Relaxed structures: Ga8P2As4BiSb

In Ga8P2As4BiSb, every Ga atom was replaced by Al or In. Each began in the structure of Ga8P2As4BiSb, and the atoms and the lattice relaxed within its symmetry.

Al8P2As4BiSb (I-42m), relaxed in PBEsol (VASP):
{"group": "I-42m", "cell": {"a": 5.769, "c": 23.049}, "sites": [["Al", "8i", 0.2465, 0.2465, 0.5727], ["Al", "8i", 0.2487, 0.2487, 0.806], ["As", "8h", 0, 0.5, 0.1334], ["Bi", "2a", 0, 0, 0], ["P", "4e", 0, 0, 0.2506], ["Sb", "2b", 0, 0, 0.5]]}

In8P2As4BiSb (I-42m), relaxed in PBEsol (VASP):
{"group": "I-42m", "cell": {"a": 6.166, "c": 24.69}, "sites": [["As", "8h", 0, 0.5, 0.1326], ["Bi", "2a", 0, 0, 0], ["In", "8i", 0.2461, 0.2461, 0.5717], ["In", "8i", 0.2481, 0.2481, 0.8065], ["P", "4e", 0, 0, 0.2508], ["Sb", "2b", 0, 0, 0.5]]}

Al8P2As4BiSb (I-42m), held on the lattice of Ga8P2As4BiSb, relaxed in r2SCAN (VASP):
{"group": "I-42m", "cell": {"a": 5.751, "c": 23.039}, "sites": [["Al", "8i", 0.2466, 0.2466, 0.5726], ["Al", "8i", 0.2489, 0.2489, 0.8062], ["As", "8h", 0, 0.5, 0.1333], ["Bi", "2a", 0, 0, 0], ["P", "4e", 0, 0, 0.2505], ["Sb", "2b", 0, 0, 0.5]]}

Al8P2As4BiSb (I-42m), held on the lattice of Ga8P2As4BiSb, relaxed in PBEsol (VASP):
{"group": "I-42m", "cell": {"a": 5.74, "c": 23.001}, "sites": [["Al", "8i", 0.2464, 0.2464, 0.5727], ["Al", "8i", 0.2487, 0.2487, 0.806], ["As", "8h", 0, 0.5, 0.1334], ["Bi", "2a", 0, 0, 0], ["P", "4e", 0, 0, 0.2506], ["Sb", "2b", 0, 0, 0.5]]}
